Relaxed structures: Ge2Si5

One point defect at a time was put into Ge2Si5: Ge-on-Si antisite (site 2 of 10); Ge vacancy (site 3 of 4). The perfect cell has 42 atoms. Its lattice was held, and the atoms relaxed.

A neutral Ge-on-Si antisite (site 2 of 10) in Ge2Si5 (Cm), 42-atom cell, relaxed in PBEsol (GPAW):
42
Lattice="-3.5664 0 8.8342 8.4771 -5.8494 0.0027 8.4771 5.8494 0.0027" pbc="T T T"
Si 5.829 -1.946 0.596
Si 14.3 0 0.602
Si 5.829 1.946 0.596
Ge 12.952 -1.955 0.926
Ge 4.467 0 0.911
Ge 12.952 1.955 0.926
Si 8.94 -3.899 1.865
Si 8.93 0 1.904
Si 8.94 3.899 1.865
Ge 7.588 -1.952 2.232
Ge -0.885 0 2.22
Ge 7.588 1.952 2.232
Si 12.099 -1.951 3.175
Si 3.622 0 3.159
Si 12.099 1.951 3.175
Ge 2.262 -1.947 3.448
Ge 2.262 1.947 3.448
Ge 10.742 0 3.467
Si 6.669 -1.952 4.46
Si 15.153 0 4.457
Si 6.669 1.952 4.46
Si 5.361 0 4.741
Si 5.365 -3.902 4.754
Si 5.365 3.902 4.754
Ge 1.311 -1.949 5.71
Ge 9.792 0 5.729
Ge 1.311 1.949 5.71
Si 8.43 -1.953 6.02
Si -0.051 0 6.021
Si 8.43 1.953 6.02
Si 4.459 -3.9 6.937
Si 4.43 0 6.909
Si 4.459 3.9 6.937
Si 3.151 -1.954 7.258
Si 11.637 0 7.273
Si 3.151 1.954 7.258
Si 7.557 -1.98 8.197
Si -0.945 0 8.195
Si 7.557 1.98 8.197
Si 6.228 -3.905 8.505
Ge 6.228 0 8.506
Si 6.228 3.905 8.505

A neutral Ge vacancy (site 3 of 4) in Ge2Si5 (Cm), 42-atom cell, relaxed in PBEsol (GPAW):
41
Lattice="-3.5664 0 8.8342 8.4771 -5.8494 0.0027 8.4771 5.8494 0.0027" pbc="T T T"
Si 9.868 0 0.034
Si 14.227 0 0.476
Si 5.895 -1.907 0.642
Si 5.895 1.907 0.642
Ge 12.947 -1.991 0.91
Ge 4.463 0 0.937
Ge 12.947 1.991 0.91
Si 8.898 -3.864 1.833
Si 8.898 3.864 1.833
Ge 15.996 0 2.135
Ge 7.73 -1.758 2.245
Ge 7.73 1.758 2.245
Si 10.284 0 2.858
Si 11.899 -1.843 3.071
Si 11.899 1.843 3.071
Si 3.618 0 3.22
Ge 2.221 -1.948 3.42
Ge 2.221 1.948 3.42
Si 6.599 -1.978 4.392
Si 15.082 0 4.391
Si 6.599 1.978 4.392
Si 5.222 -3.945 4.654
Si 5.222 3.945 4.654
Si 5.364 0 4.845
Ge 9.697 0 5.387
Ge 1.279 -1.947 5.706
Ge 1.279 1.947 5.706
Si 8.36 -1.942 5.964
Si -0.103 0 5.987
Si 8.36 1.942 5.964
Si 4.408 -3.909 6.884
Si 4.408 3.909 6.884
Si 4.534 0 7.126
Si 11.525 0 7.087
Si 3.146 -1.933 7.272
Si 3.146 1.933 7.272
Si 7.528 -1.943 8.194
Si -0.961 0 8.189
Si 7.528 1.943 8.194
Si 6.196 -3.899 8.464
Si 6.196 3.899 8.464
